Crystal record: B3AlSb3As (Pmm2)

This crystal was built from Ga3AlP3As (Pmm2; itself made from GaP by substitution) by replacing Ga by B, then replacing P by Sb.

How was it computed?
The geometry is from r2SCAN (VASP, 520 eV cutoff) under symmetry constraints. Single-point runs followed with the hybrid HSE06 (VASP). Values from PBEsol (VASP) follow a separate relaxation.

Computing times, on virtual CPUs of a shared Intel Xeon server
Method | k-points | One run
r2SCAN (VASP) | 10×10×4 | 6.7 min on 1 CPU
PBEsol (VASP) | 10×10×4 | 2.4 min on 1 CPU
r2SCAN+rVV10 (VASP) | 10×10×4 | 3.3 min on 4 CPUs
SCAN+rVV10 (VASP) | 10×10×4 | 4.1 min on 2 CPUs
HSE06 (VASP) | 8×8×4 | 8.7 min on 16 CPUs
One run is the wall time to compute the 8-atom cell from scratch, at fixed geometry with those k-points, plus any analysis of its bands, orbitals and charges, which differs between methods. HSE06 (VASP) takes its exact exchange from every second k-point along each axis.

Spin-orbit coupling is left out of the properties listed below, though the crystal holds Sb.

Where are the atoms?
data_B3AlSb3As
_symmetry_space_group_name_H-M 'Pmm2'
_symmetry_Int_Tables_number 25
_cell_length_a 3.77
_cell_length_b 3.785
_cell_length_c 10.915
_cell_angle_alpha 90
_cell_angle_beta 90
_cell_angle_gamma 90
loop_
_atom_site_label
_atom_site_fract_x
_atom_site_fract_y
_atom_site_fract_z
Al1 0.5 0.5 0.735
Sb1 0 0.5 0.3733
Sb2 0 0.5 0.897
Sb3 0.5 0 0.135
B1 0 0 0.016
B2 0.5 0.5 0.2542
B3 0 0 0.4924
As1 0.5 0 0.5971

What does the calculation predict?
Property | Method and value
Band gap (eV) | r2SCAN gives 0.08, HSE06 gives 0.55, PBEsol gives 0.00
Formation energy (eV/atom) | r2SCAN gives 0.213, PBEsol gives 0.288
Volume per atom (Å³) | r2SCAN gives 19.47, PBEsol gives 19.23
Bulk modulus (GPa) | r2SCAN gives 93, PBEsol gives 93

The r2SCAN gap is so narrow that the bands may be crossed or inverted.

What is known of its stability?
At 0 K, PBEsol finds no imaginary vibration at the zone centre. In r2SCAN it is unstable against its elements.